Relaxed structures: CdSnO2

In CdSnO2, every Cd atom was replaced by Mg, Zn or Ge. Each began in the structure of CdSnO2, and the atoms and the lattice relaxed within its symmetry.

GeSnO2 (P21/m), held on the lattice of CdSnO2, relaxed in rev-vdW-DF2 (VASP):
{"group": "P2_1/m", "cell": {"a": 5.108, "b": 3.551, "c": 7.789, "beta": 100.7}, "sites": [["Ge", "2e", 0.491, 0.75, 0.6749], ["O", "2e", 0.1571, 0.25, 0.1155], ["O", "2e", 0.3374, 0.75, 0.3901], ["Sn", "2e", 0.0577, 0.25, 0.814]]}
